Relaxed structures: Mg3Y3Ir2Au

Films of Mg3Y3Ir2Au with (10-10) faces were cut to different thicknesses. Each has the bulk's composition, and bare surfaces. Indices refer to the conventional cell of the ordered crystal (P-62m). The in-plane lattice was held at the bulk's, and all atoms relaxed.

The (10-10) surface of Mg3Y3Ir2Au (P-62m), 6.4 Å film, relaxed in r2SCAN:
9
Lattice="7.3606 0 0 0 4.0418 0 0 0 18.3142" pbc="T T F"
Y 1.783 0 6.593
Ir 0.126 2.021 7.246
Mg 4.726 2.021 7.396
Au 3.743 0 9.157
Y 6.802 0 9.157
Mg 1.948 2.021 9.157
Mg 4.726 2.021 10.918
Ir 0.126 2.021 11.069
Y 1.783 0 11.721

The (10-10) surface of Mg3Y3Ir2Au (P-62m), 6.4 Å film, relaxed in PBEsol:
9
Lattice="7.3268 0 0 0 3.985 0 0 0 18.3142" pbc="T T F"
Y 1.784 0 6.614
Ir 0.119 1.992 7.247
Mg 4.703 1.992 7.376
Au 3.731 0 9.157
Y 6.767 0 9.157
Mg 1.933 1.992 9.157
Mg 4.703 1.992 10.938
Ir 0.119 1.992 11.067
Y 1.784 0 11.7

The (10-10) surface of Mg3Y3Ir2Au (P-62m), 12.7 Å film, relaxed in r2SCAN:
18
Lattice="7.3606 0 0 0 4.0418 0 0 0 24.6823" pbc="T T F"
Y 1.633 0 6.595
Mg 4.731 2.021 7.319
Ir 0.055 2.021 7.381
Au 3.722 0 8.936
Mg 1.917 2.021 9.197
Y 6.802 0 9.282
Mg 4.657 2.021 10.681
Ir 0.033 2.021 11.377
Y 2.213 0 11.784
Y 5.893 0 12.899
Ir 3.713 2.021 13.305
Mg 0.977 2.021 14.001
Y 3.122 0 15.4
Mg 5.597 2.021 15.486
Au 0.041 0 15.746
Ir 3.735 2.021 17.301
Mg 1.05 2.021 17.363
Y 5.313 0 18.087

The (10-10) surface of Mg3Y3Ir2Au (P-62m), 12.7 Å film, relaxed in PBEsol:
18
Lattice="7.3268 0 0 0 3.985 0 0 0 24.6823" pbc="T T F"
Y 1.654 0 6.645
Mg 4.707 1.992 7.309
Ir 0.052 1.992 7.395
Au 3.704 0 8.955
Mg 1.893 1.992 9.231
Y 6.768 0 9.291
Mg 4.635 1.992 10.692
Ir 0.032 1.992 11.383
Y 2.198 0 11.793
Y 5.861 0 12.889
Ir 3.696 1.992 13.3
Mg 0.972 1.992 13.991
Y 3.104 0 15.391
Mg 5.557 1.992 15.452
Au 0.041 0 15.727
Ir 3.715 1.992 17.287
Mg 1.044 1.992 17.373
Y 5.317 0 18.037

The (10-10) surface of Mg3Y3Ir2Au (P-62m), 19.1 Å film, relaxed in r2SCAN:
27
Lattice="7.3606 0 0 0 4.0418 0 0 0 31.0504" pbc="T T F"
Y 1.636 0 6.588
Mg 4.724 2.021 7.306
Ir 0.05 2.021 7.372
Au 3.709 0 8.936
Mg 1.907 2.021 9.196
Y 6.783 0 9.268
Mg 4.624 2.021 10.686
Ir 0.021 2.021 11.321
Y 2.195 0 11.81
Y 5.847 0 12.876
Ir 3.7 2.021 13.356
Mg 0.962 2.021 13.932
Au 0.022 0 15.525
Y 3.104 0 15.525
Mg 5.523 2.021 15.525
Mg 0.962 2.021 17.119
Ir 3.7 2.021 17.694
Y 5.847 0 18.174
Y 2.195 0 19.24
Ir 0.021 2.021 19.73
Mg 4.624 2.021 20.364
Y 6.783 0 21.782
Mg 1.907 2.021 21.854
Au 3.709 0 22.115
Ir 0.05 2.021 23.679
Mg 4.724 2.021 23.744
Y 1.636 0 24.463

The (10-10) surface of Mg3Y3Ir2Au (P-62m), 19.1 Å film, relaxed in PBEsol:
27
Lattice="7.3268 0 0 0 3.985 0 0 0 31.0504" pbc="T T F"
Y 1.651 0 6.648
Mg 4.699 1.992 7.315
Ir 0.047 1.992 7.4
Au 3.692 0 8.969
Mg 1.884 1.992 9.242
Y 6.748 0 9.292
Mg 4.603 1.992 10.717
Ir 0.016 1.992 11.346
Y 2.182 0 11.829
Y 5.823 0 12.888
Ir 3.689 1.992 13.371
Mg 0.965 1.992 13.933
Au 0.024 0 15.525
Y 3.088 0 15.525
Mg 5.488 1.992 15.525
Mg 0.965 1.992 17.117
Ir 3.689 1.992 17.679
Y 5.823 0 18.162
Y 2.182 0 19.221
Ir 0.016 1.992 19.705
Mg 4.603 1.992 20.334
Y 6.748 0 21.758
Mg 1.884 1.992 21.808
Au 3.692 0 22.081
Ir 0.047 1.992 23.65
Mg 4.699 1.992 23.736
Y 1.651 0 24.402
